Orthorhombic Sm2Fe3Ge5 from first principles

The starting structure is that of Tm2Co3Si5 (Ibam), with Tm replaced by Sm, Co replaced by Fe, and Si replaced by Ge.

Method
VASP relaxed the atoms and the lattice in PBE, with PBE PAW potentials (Fe_pv, Ge_d, Sm_3), a 520 eV cutoff, Gaussian smearing of 0.1 eV and 5×5×5 k-points along the computed cell's own vectors. The spins are collinear and spin–orbit coupling is left out, so no moment has an orbital part. An atom's moment is the part within a sphere round it, so the atoms' moments needn't add up to the cell's. In a test, such moments on V to Ni lay typically 0.2 to 0.4 μB from measured ordered moments. In a test, a search of spin orders like the one below ended with antiparallel spins for three in four known antiferromagnets, and with parallel ones for seven in eight ferromagnets.

Computing times, on virtual CPUs of a shared server
Method | k-points | Work | Runs | Total CPU time
PBE (VASP) | 5×5×5 | 1 cell of 20 atoms, relaxed | 5 | 17 h
A total includes any relaxation, mostly from another method's geometry, and further runs for band edges, spin states, other properties or references, whose cells and meshes can differ.

The 4f electrons of Sm are frozen in the core, as in Sm³⁺, so no computed moment includes theirs. By Hund's rules the free ion has 0.71 μB, from spin and orbit together, and a crystal's field can lower that. The PBE formation energy is against the pure elements, each relaxed by the same method, and has no fitted corrections. In a test on known compounds, such values lay typically 0.05 eV per atom from measured enthalpies, and over 0.18 in one case of ten. It doesn't show whether the crystal is stable against other compounds.

Structure
The crystal is orthorhombic, Ibam (No. 72), with a = 9.748 Å, b = 12.243 Å, c = 5.688 Å. These and the sites are of the conventional cell, and the computed one has 20 atoms.

Element | Site | Position | Spin moment in PBE, without the 4f electrons of Sm (μB)
Fe | 8j | 0.4098, 0.3566, 0 | 0.56
Fe | 4b | 0, 1/2, 1/4 | 1.95
Ge | 8g | 0, 0.2840, 1/4 | −0.02
Ge | 4a | 0, 0, 1/4 | −0.02
Ge | 8j | 0.1770, 0.4065, 0 | −0.04
Sm | 8j | 0.2324, 0.1381, 0 | −0.04

Results
Net spin moment of the 20-atom cell, without the 4f electrons of Sm: PBE gives 5.40 μB
Formation energy: PBE gives −0.467 eV/atom
Volume: PBE gives 16.97 Å³ per atom

In PBE the state given has parallel spins, and no gap or one of under 0.1 eV. Its spins started with sizes of 3 μB on Fe. The crystal was first relaxed from a start with parallel spins, and two other patterns of signs were then tried at that geometry. The first state is the one given. The nearest other had antiparallel spins that cancel, and lay 23 meV per atom of Fe above it. An order that wasn't tried may lie lower. The relaxation kept the symmetry of the atoms and their starting spins. Any distortions of under 0.02 Å were then averaged out.